Cs2K2CdP2 (R-3m)

The starting structure is a calculated one, made by putting other elements into a structure from the Materials Project or the Crystallography Open Database and relaxing it with the learned potential PET-OMat.

Method
Structure relaxed by HSE06 in our DFT code. Relaxed separately: r2SCAN (our DFT code), the machine-learned potential SevenNet-0 and PBEsol (our DFT code).

Computing times, on virtual CPUs of a shared AMD EPYC server
Method | k-points | One run
HSE06 (our DFT code) | 5×5×5 | 61 s on 4 CPUs
HSE06 (VASP) | 3×3×3 | not given
PBEsol (our DFT code) | 5×5×5 | 37 s on 1 CPU
r2SCAN (our DFT code) | 5×5×5 | 44 s on 1 CPU
SevenNet-0 | n/a | under 1 s on 1 CPU
One run is the wall time to compute the 7-atom cell from scratch, at fixed geometry with those k-points, plus any analysis of its bands, orbitals and charges, which differs between methods. Semilocal runs correct the energies, forces and stresses of HSE06 (VASP) for a coarse k-mesh, and a single run's time leaves them out.

The formation energy's elemental references include orthorhombic P.

Structure
The crystal is trigonal (R-3m). Its primitive cell in POSCAR format:
Cs2K2CdP2
1.0
2.929 -5.0732 0
-2.929 -5.0732 0
0 3.3821 -9.7617
P K Cd Cs
2 2 1 2
Direct
0.9181 0.9181 0.7542
0.0819 0.0819 0.2458
0.6121 0.6121 0.8364
0.3879 0.3879 0.1636
0 0 0
0.7932 0.7932 0.3795
0.2068 0.2068 0.6205

Stability
At 0 K, PBEsol finds no imaginary vibration at the zone centre.

Properties
Band gap (eV): HSE06 gives 1.32, r2SCAN gives 1.03, PBEsol gives 0.76
Formation energy (eV/atom): HSE06 gives −0.373, r2SCAN gives −0.464, SevenNet-0 gives −0.354, PBEsol gives −0.341
Volume per atom (Å³): HSE06 gives 41.44, r2SCAN gives 41.10, SevenNet-0 gives 42.47, PBEsol gives 39.33
Bulk modulus (GPa): SevenNet-0 gives 12, PBEsol gives 16
Harmonic-mean electron mass (m_e): r2SCAN gives 0.318, PBEsol gives 0.301
Harmonic-mean hole mass (m_e): r2SCAN gives 1.48, PBEsol gives 1.28
Shear modulus (GPa): SevenNet-0 gives 5, PBEsol gives 7
Debye temperature from elasticity (K): SevenNet-0 gives 127, PBEsol gives 144
Highest TO phonon at Γ (cm⁻¹): SevenNet-0 gives 325, PBEsol gives 344

In HSE06 the gap is indirect.